Relaxed structures: Y3SnC

In Y3SnC, one C atom in 7 was replaced by O or S. All runs used one cell of 35 atoms, in which the atoms and the lattice relaxed.

Y3SnC (R-3m), relaxed in r2SCAN:
{"group": "R-3m", "cell": {"a": 6.911, "c": 8.462}, "sites": [["C", "3b", 0, 0, 0.5], ["Sn", "3a", 0, 0, 0], ["Y", "9e", 0, 0.5, 0]]}

Y3SnC (started in R-3m), relaxed in PBEsol:
{"group": "Pm-3m", "cell": {"a": 4.834}, "sites": [["C", "1b", 0.5, 0.5, 0.5], ["Sn", "1a", 0, 0, 0], ["Y", "3c", 0, 0.5, 0.5]]}

Y3SnC (started in R-3m), relaxed in HSE06:
{"group": "Pm-3m", "cell": {"a": 4.876}, "sites": [["C", "1b", 0.5, 0.5, 0.5], ["Sn", "1a", 0, 0, 0], ["Y", "3c", 0, 0.5, 0.5]]}

O substituting for C in Y3SnC (R-3m), 1 in 7, relaxed in r2SCAN:
{"group": "R-3", "cell": {"a": 18.215, "c": 8.432}, "sites": [["C", "18f", 0.0469, 0.2363, 0.1693], ["O", "3b", 0, 0, 0.5], ["Sn", "3a", 0, 0, 0], ["Sn", "18f", 0.0475, 0.2376, 0.6662], ["Y", "9e", 0, 0.5, 0], ["Y", "18f", 0.0237, 0.6188, 0.332], ["Y", "18f", 0.0237, 0.1197, 0.3325], ["Y", "18f", 0.0716, 0.8577, 0.9997]]}

O substituting for C in Y3SnC (R-3m), 1 in 7, relaxed in PBEsol:
{"group": "R-3", "cell": {"a": 18.016, "c": 8.339}, "sites": [["C", "18f", 0.047, 0.2364, 0.1692], ["O", "3b", 0, 0, 0.5], ["Sn", "3a", 0, 0, 0], ["Sn", "18f", 0.0475, 0.2378, 0.6663], ["Y", "9e", 0, 0.5, 0], ["Y", "18f", 0.0236, 0.1193, 0.3331], ["Y", "18f", 0.0237, 0.6188, 0.3321], ["Y", "18f", 0.0715, 0.8577, 0.9998]]}

O substituting for C in Y3SnC (R-3m), 1 in 7, relaxed in HSE06:
{"group": "R-3", "cell": {"a": 18.176, "c": 8.415}, "sites": [["C", "18f", 0.0469, 0.2363, 0.1693], ["O", "3b", 0, 0, 0.5], ["Sn", "3a", 0, 0, 0], ["Sn", "18f", 0.0475, 0.2375, 0.6661], ["Y", "9e", 0, 0.5, 0], ["Y", "18f", 0.0236, 0.6189, 0.332], ["Y", "18f", 0.0237, 0.1198, 0.3322], ["Y", "18f", 0.0716, 0.8577, 0.9997]]}

S substituting for C in Y3SnC (R-3m), 1 in 7, relaxed in r2SCAN:
{"group": "R-3", "cell": {"a": 18.414, "c": 8.524}, "sites": [["C", "18f", 0.0484, 0.2403, 0.163], ["S", "3b", 0, 0, 0.5], ["Sn", "3a", 0, 0, 0], ["Sn", "18f", 0.0476, 0.2378, 0.6661], ["Y", "9e", 0, 0.5, 0], ["Y", "18f", 0.0236, 0.6196, 0.335], ["Y", "18f", 0.0251, 0.1256, 0.3236], ["Y", "18f", 0.0718, 0.8562, 0]]}

S substituting for C in Y3SnC (R-3m), 1 in 7, relaxed in PBEsol:
{"group": "R-3", "cell": {"a": 18.212, "c": 8.43}, "sites": [["C", "18f", 0.0485, 0.2405, 0.1626], ["S", "3b", 0, 0, 0.5], ["Sn", "3a", 0, 0, 0], ["Sn", "18f", 0.0476, 0.2378, 0.6661], ["Y", "9e", 0, 0.5, 0], ["Y", "18f", 0.0238, 0.6196, 0.3353], ["Y", "18f", 0.0252, 0.1253, 0.3239], ["Y", "18f", 0.0717, 0.8562, 0]]}

S substituting for C in Y3SnC (R-3m), 1 in 7, relaxed in HSE06:
{"group": "R-3", "cell": {"a": 18.371, "c": 8.506}, "sites": [["C", "18f", 0.0484, 0.2403, 0.163], ["S", "3b", 0, 0, 0.5], ["Sn", "3a", 0, 0, 0], ["Sn", "18f", 0.0476, 0.2377, 0.6661], ["Y", "9e", 0, 0.5, 0], ["Y", "18f", 0.0236, 0.6196, 0.3349], ["Y", "18f", 0.0251, 0.1254, 0.3238], ["Y", "18f", 0.0718, 0.8562, 0.9999]]}
